Relaxed structures: Pt2Se3Te

In Pt2Se3Te, every Pt atom was replaced by V or Hf. Each began in the structure of Pt2Se3Te, and the atoms and the lattice relaxed within its symmetry.

Pt2Se3Te (P3m1), relaxed in PBE+D3(BJ) (VASP):
{"group": "P3m1", "cell": {"a": 3.849, "c": 9.706}, "sites": [["Pt", "1b", "1/3", "2/3", 0.0097], ["Pt", "1b", "1/3", "2/3", 0.4951], ["Se", "1a", 0, 0, 0.3663], ["Se", "1c", "2/3", "1/3", 0.1426], ["Se", "1c", "2/3", "1/3", 0.6225], ["Te", "1a", 0, 0, 0.8637]]}

V2Se3Te (P3m1), spin-polarized, relaxed in PBE+D3(BJ) (VASP):
{"group": "P3m1", "cell": {"a": 3.373, "c": 12.212}, "sites": [["Se", "1a", 0, 0, 0.3652], ["Se", "1c", "2/3", "1/3", 0.1401], ["Se", "1c", "2/3", "1/3", 0.6183], ["Te", "1a", 0, 0, 0.8668], ["V", "1b", "1/3", "2/3", 0.0178], ["V", "1b", "1/3", "2/3", 0.4918]]}

Hf2Se3Te (P3m1), held on the lattice of Pt2Se3Te, relaxed in PBE+D3(BJ) (VASP):
{"group": "P3m1", "cell": {"a": 3.849, "c": 9.706}, "sites": [["Hf", "1b", "1/3", "2/3", 0.0187], ["Hf", "1b", "1/3", "2/3", 0.4929], ["Se", "1a", 0, 0, 0.3575], ["Se", "1c", "2/3", "1/3", 0.15], ["Se", "1c", "2/3", "1/3", 0.6327], ["Te", "1a", 0, 0, 0.8482]]}
